Relaxed structures: MoSe2

One point defect at a time was put into a sheet of MoSe2: Se vacancy; Mo vacancy; Se-on-Mo antisite. The perfect cell has 36 atoms. Its lattice was held, and the atoms relaxed.

A neutral Se vacancy in a sheet of MoSe2, 36-atom cell, relaxed in PBEsol (GPAW):
35
Lattice="0 11.316 0 -9.8 -5.658 0 0 0 16.3514" pbc="T T F"
Se 0 1.886 6.408
Se -8.191 -0.941 6.505
Se -4.901 -0.944 6.541
Se -1.647 -0.923 6.505
Se -6.533 1.886 6.543
Se -3.256 1.864 6.505
Se -8.153 4.735 6.505
Se -4.899 4.714 6.541
Se -1.609 4.717 6.505
Se -6.544 7.522 6.505
Se -3.267 7.544 6.543
Se 0 7.545 6.541
Mo -8.239 -4.673 8.119
Mo -1.561 0.985 8.119
Mo 0 3.688 8.119
Mo -6.567 -1.905 8.171
Mo -3.26 -1.879 8.2
Mo -8.17 0.934 8.2
Mo -4.891 0.945 8.2
Mo -6.54 3.779 8.2
Mo -3.233 3.753 8.171
Mo -4.909 6.603 8.2
Mo -1.63 6.592 8.2
Mo 0 9.469 8.171
Se -6.627 -3.778 9.829
Se -8.219 -1.021 9.829
Se -4.923 -0.957 9.849
Se -1.592 -0.859 9.829
Se -3.173 1.88 9.829
Se -1.581 4.637 9.829
Se -4.877 4.701 9.849
Se -8.208 4.799 9.829
Se 0 7.571 9.849
Se -6.533 1.886 9.867
Se -3.267 7.544 9.867

A neutral Mo vacancy in a sheet of MoSe2, 36-atom cell, spin-polarized, relaxed in PBEsol (GPAW):
35
Lattice="0 11.316 0 -9.8 -5.658 0 0 0 16.3514" pbc="T T F"
Se -9.753 -3.799 6.547
Se -6.58 -3.799 6.547
Se -8.167 -0.959 6.509
Se -4.897 -0.946 6.509
Se -1.619 -0.935 6.509
Se -9.796 1.884 6.509
Se -6.537 1.884 6.509
Se -3.266 1.89 6.509
Se -4.914 4.723 6.509
Se -1.637 4.712 6.509
Se -8.167 4.769 6.547
Se -3.267 7.548 6.509
Mo -6.53 -1.892 8.176
Mo -3.26 -1.882 8.176
Mo -8.167 0.936 8.176
Mo -4.9 0.943 8.176
Mo -1.63 0.949 8.176
Mo -9.793 3.772 8.176
Mo -6.54 3.772 8.176
Mo -3.273 3.776 8.176
Mo -0.003 3.766 8.176
Mo -4.903 6.607 8.176
Mo -1.633 6.601 8.176
Se -9.753 -3.799 9.804
Se -6.58 -3.799 9.804
Se -8.167 -0.959 9.843
Se -4.897 -0.946 9.843
Se -1.619 -0.935 9.843
Se -9.796 1.884 9.843
Se -6.537 1.884 9.843
Se -3.266 1.89 9.843
Se -4.914 4.723 9.843
Se -1.637 4.712 9.843
Se -8.167 4.769 9.804
Se -3.267 7.548 9.843

A neutral Se-on-Mo antisite in a sheet of MoSe2, 36-atom cell, relaxed in PBEsol (GPAW):
36
Lattice="0 11.316 0 -9.8 -5.658 0 0 0 16.3514" pbc="T T F"
Se -0.193 1.919 6.449
Se -6.351 7.577 6.449
Se -8.172 -0.984 6.511
Se -4.868 -0.946 6.494
Se -9.798 1.827 6.495
Se -6.545 1.827 6.495
Se -3.329 1.886 6.493
Se -4.932 4.698 6.517
Se -1.675 4.712 6.494
Se -3.215 7.544 6.493
Se -1.612 10.356 6.517
Se -8.172 4.64 6.556
Se -8.172 -4.007 8.174
Mo -6.466 -1.869 8.174
Mo -8.172 0.9 8.174
Mo -4.915 0.914 8.174
Mo -1.739 0.924 8.174
Mo -9.79 3.692 8.174
Mo -6.553 3.692 8.174
Mo -3.296 3.759 8.174
Mo -0.077 3.789 8.174
Mo -4.804 6.582 8.174
Mo -1.628 6.572 8.174
Mo -3.248 9.417 8.174
Se -8.172 -0.984 9.838
Se -8.172 4.64 9.793
Se -4.932 4.698 9.832
Se -1.612 10.356 9.832
Se -4.868 -0.946 9.855
Se -9.798 1.827 9.854
Se -6.545 1.827 9.854
Se -3.329 1.886 9.856
Se -0.193 1.919 9.9
Se -1.675 4.712 9.855
Se -3.215 7.544 9.856
Se -6.351 7.577 9.9
